Relaxed structures: Ca2VN3

Films of Ca2VN3 with (001) faces were cut to different thicknesses. Each has the bulk's composition, and bare surfaces. The in-plane lattice was held at the bulk's, and all atoms relaxed.

The (001) surface of Ca2VN3 (C2/c), 5.7 Å film, relaxed in PBEsol:
12
Lattice="5.5422 0 0 -2.7711 5.1605 0 0 0 17.8884" pbc="T T F"
N 3.802 1.002 6.608
Ca 1.534 1.295 6.983
N 1.836 3.426 7.593
Ca -1.416 2.982 7.933
V 1.411 5.141 7.915
N -0.112 0.99 8.944
N -0.112 5.119 8.944
Ca 1.193 2.982 9.956
V -1.635 5.141 9.973
N 3.482 3.426 10.295
Ca 3.784 1.295 10.905
N 1.516 1.002 11.281

The (001) surface of Ca2VN3 (C2/c), 11.5 Å film, relaxed in PBEsol:
24
Lattice="5.5422 0 0 -2.7711 5.1605 0 0 0 23.6341" pbc="T T F"
N 3.804 0.988 6.581
Ca 1.526 1.3 6.989
N 1.839 3.418 7.636
V 1.385 5.126 7.897
Ca -1.419 2.945 7.966
N 2.602 0 8.893
N -0.16 0.966 8.933
V 1.103 0.005 9.926
Ca 1.173 3.072 10.133
N 3.56 3.47 10.364
Ca 3.818 1.144 10.946
N 1.383 0.953 11.356
N 0.94 4.208 12.278
Ca -1.494 4.016 12.688
N 4.306 1.691 13.27
Ca 1.15 2.088 13.501
V 1.22 5.156 13.708
N 2.493 0 14.741
N 2.483 4.195 14.701
V 0.938 0.035 15.737
Ca 3.742 2.216 15.668
N 0.484 1.742 15.998
Ca 0.798 3.86 16.645
N -1.481 4.172 17.053

The (001) surface of Ca2VN3 (C2/c), 17.2 Å film, relaxed in PBEsol:
36
Lattice="5.5422 0 0 -2.7711 5.1605 0 0 0 29.3798" pbc="T T F"
N 3.821 0.995 6.581
Ca 1.543 1.306 6.989
N 1.855 3.425 7.632
V 1.404 5.132 7.897
Ca -1.403 2.952 7.964
N 2.623 0.009 8.899
N -0.138 0.969 8.93
V 1.123 0.01 9.93
Ca 1.188 3.076 10.127
N 3.577 3.473 10.36
Ca 3.837 1.149 10.938
N 1.392 0.96 11.362
N 0.948 4.211 12.253
Ca -1.508 4.003 12.695
N 4.312 1.685 13.287
Ca 1.159 2.102 13.507
V 3.964 0 13.689
N 2.435 4.206 14.69
N -0.336 5.126 14.69
V 0.907 0 15.691
Ca 3.711 2.102 15.873
N 0.559 1.685 16.093
Ca 0.836 4.003 16.685
N -1.62 4.211 17.127
N 3.479 0.96 18.018
Ca 1.033 1.149 18.442
N 1.293 3.473 19.02
Ca 3.682 3.076 19.253
V 3.748 0.01 19.45
N 5.008 0.969 20.45
N 2.247 0.009 20.481
Ca 0.731 2.952 21.416
V -2.075 5.132 21.483
N 3.016 3.425 21.747
Ca 3.327 1.306 22.39
N 1.05 0.995 22.799
